Crystal record: CdZnSn2Sb4 (Aem2)

CdZnSn2Sb4 was modelled from CdZnSn2Sb4 (I-4; itself made from ZnSnSb2 by substitution) by rearranging the Cd and Sn atoms into a pattern of space group Aem2.

PBE: plane-wave DFT (VASP), gave the structure
MACE-MPA-0: machine-learned potential, relaxed for itself

Computing times, on virtual CPUs of a shared server
Method | k-points | One run
PBE (VASP) | 5×5×4 | 3 min on 8 CPUs
HSE06 (VASP) | 3×3×2 | 10 min on 16 CPUs
MACE-MPA-0 | n/a | under 1 s on 1 CPU
One run is the wall time to compute the 16-atom cell from scratch, at fixed geometry with those k-points, plus any analysis of its bands, orbitals and charges, which differs between methods.

The density of states is a broadened average over interpolated bands, and can be 20% or more from the value at the Fermi level itself.

The crystal is orthorhombic, Aem2 (No. 39), with a = 9.201 Å, b = 9.182 Å, c = 13.081 Å. Its sites are Zn 4c (0.247, 1/4, 0.7498); Cd 4a (0, 0, 0.4913); Sn 4b (1/2, 0, 0.0087), 4c (0.246, 1/4, 0.2508); Sb 4c (0.513, 1/4, 0.3718), 4c (0.013, 1/4, 0.8687), 8d (0.242, 0.013, 0.6294).

Property | PBE | MACE-MPA-0
Formation energy (eV/atom) | −0.031 | −0.026
Volume per atom (Å³) | 34.53 | 34.17
Bulk modulus (GPa) | n/a | 39
Density of states within 0.4 eV of E_F (states/eV per atom) | 0.14 | n/a

It has no band gap in PBE.

At 0 K, MACE-MPA-0 finds no imaginary vibration in a supercell of 64 atoms. In PBE another ordering, of space group C2, lies 17 meV/atom lower.